Relaxed structures: Hf6MnAs2

In Hf6MnAs2, one As atom in 6 was replaced by Si or P. All runs used one cell of 27 atoms, in which the atoms and the lattice relaxed.

Hf6MnAs2 (P-62m), spin-polarized, relaxed in r2SCAN:
{"group": "P-62m", "cell": {"a": 7.37, "c": 3.641}, "sites": [["As", "2c", "1/3", "2/3", 0], ["Hf", "3f", 0, 0.2486, 0], ["Hf", "3g", 0, 0.591, 0.5], ["Mn", "1b", 0, 0, 0.5]]}

Hf6MnAs2 (started in P-62m), spin-polarized, relaxed in HSE06:
{"group": "P31m", "cell": {"a": 7.355, "c": 3.735}, "sites": [["As", "2b", "1/3", "2/3", 0.5], ["Hf", "3c", 0, 0.2506, 0.5], ["Hf", "3c", 0, 0.5916, 0.0001], ["Mn", "1a", 0, 0, 0.9997]]}

Si substituting for As in Hf6MnAs2 (P-62m), 1 in 6, spin-polarized, relaxed in r2SCAN:
{"group": "R3", "cell": {"a": 12.75, "c": 10.95}, "sites": [["As", "3a", 0, 0, 0.1662], ["As", "3a", 0, 0, 0.5004], ["As", "9b", 0.0001, 0.6665, 0.8334], ["Hf", "9b", 0.0821, 0.2485, 0.8331], ["Hf", "9b", 0.0826, 0.499, 0.8335], ["Hf", "9b", 0.0828, 0.2502, 0.5001], ["Hf", "9b", 0.1959, 0.135, 0.6686], ["Hf", "9b", 0.196, 0.1351, 0.9982], ["Hf", "9b", 0.1967, 0.1357, 0.3332], ["Mn", "9b", 0.0002, 0.3334, 0], ["Si", "3a", 0, 0, 0.8334]]}

Si substituting for As in Hf6MnAs2 (P-62m), 1 in 6, spin-polarized, relaxed in PBEsol:
{"group": "R3", "cell": {"a": 12.753, "c": 10.504}, "sites": [["As", "3a", 0, 0, 0.4993], ["As", "3a", 0, 0, 0.8339], ["As", "9b", 0.0002, 0.6668, 0.5], ["Hf", "9b", 0.082, 0.2491, 0.1664], ["Hf", "9b", 0.0826, 0.2505, 0.8329], ["Hf", "9b", 0.0826, 0.4987, 0.1673], ["Hf", "9b", 0.1962, 0.1353, 0.0013], ["Hf", "9b", 0.1964, 0.1354, 0.3319], ["Hf", "9b", 0.1966, 0.1356, 0.6667], ["Mn", "9b", 0.0003, 0.3336, 0.0002], ["Si", "3a", 0, 0, 0.1667]]}

Si substituting for As in Hf6MnAs2 (P-62m), 1 in 6, spin-polarized, relaxed in HSE06:
{"group": "R3", "cell": {"a": 12.739, "c": 11.209}, "sites": [["As", "3a", 0, 0, 0.4996], ["As", "3a", 0, 0, 0.8335], ["As", "9b", 0.0001, 0.6666, 0.1666], ["Hf", "9b", 0.0826, 0.2478, 0.1665], ["Hf", "9b", 0.0831, 0.5003, 0.1668], ["Hf", "9b", 0.0833, 0.2496, 0.8334], ["Hf", "9b", 0.1962, 0.1349, 0.0018], ["Hf", "9b", 0.1964, 0.1349, 0.3319], ["Hf", "9b", 0.1968, 0.1356, 0.6664], ["Mn", "9b", 0, 0.3335, 0], ["Si", "3a", 0, 0, 0.1668]]}

P substituting for As in Hf6MnAs2 (P-62m), 1 in 6, spin-polarized, relaxed in r2SCAN:
{"group": "R3", "cell": {"a": 12.729, "c": 10.906}, "sites": [["As", "3a", 0, 0, 0.1668], ["As", "3a", 0, 0, 0.4997], ["As", "9b", 0.0003, 0.6667, 0.8333], ["Hf", "9b", 0.082, 0.2483, 0.833], ["Hf", "9b", 0.0825, 0.499, 0.8337], ["Hf", "9b", 0.0827, 0.4991, 0.1668], ["Hf", "9b", 0.194, 0.1343, 0.6693], ["Hf", "9b", 0.1941, 0.1343, 0.9974], ["Hf", "9b", 0.1969, 0.7275, 0.9999], ["Mn", "9b", 0.0002, 0.3331, 0], ["P", "3a", 0, 0, 0.8333]]}

P substituting for As in Hf6MnAs2 (P-62m), 1 in 6, spin-polarized, relaxed in PBEsol:
{"group": "R3", "cell": {"a": 12.744, "c": 10.458}, "sites": [["As", "3a", 0, 0, 0.167], ["As", "3a", 0, 0, 0.4997], ["As", "9b", 0.0004, 0.6668, 0.8333], ["Hf", "9b", 0.0819, 0.2487, 0.8321], ["Hf", "9b", 0.0824, 0.4987, 0.167], ["Hf", "9b", 0.0826, 0.499, 0.8343], ["Hf", "9b", 0.1936, 0.1339, 0.997], ["Hf", "9b", 0.194, 0.1341, 0.6693], ["Hf", "9b", 0.197, 0.728, 0.0003], ["Mn", "9b", 0.0002, 0.3349, 0.6668], ["P", "3a", 0, 0, 0.8331]]}

P substituting for As in Hf6MnAs2 (P-62m), 1 in 6, spin-polarized, relaxed in HSE06:
{"group": "R3", "cell": {"a": 12.704, "c": 11.185}, "sites": [["As", "3a", 0, 0, 0.5002], ["As", "3a", 0, 0, 0.8329], ["As", "9b", 0.0003, 0.6668, 0.1667], ["Hf", "9b", 0.0825, 0.2472, 0.1666], ["Hf", "9b", 0.0832, 0.5003, 0.1671], ["Hf", "9b", 0.0834, 0.5005, 0.4997], ["Hf", "9b", 0.1943, 0.1342, 0.0022], ["Hf", "9b", 0.1947, 0.1342, 0.3314], ["Hf", "9b", 0.197, 0.7278, 0.3332], ["Mn", "9b", 0.0006, 0.3338, 0.9999], ["P", "3a", 0, 0, 0.1667]]}
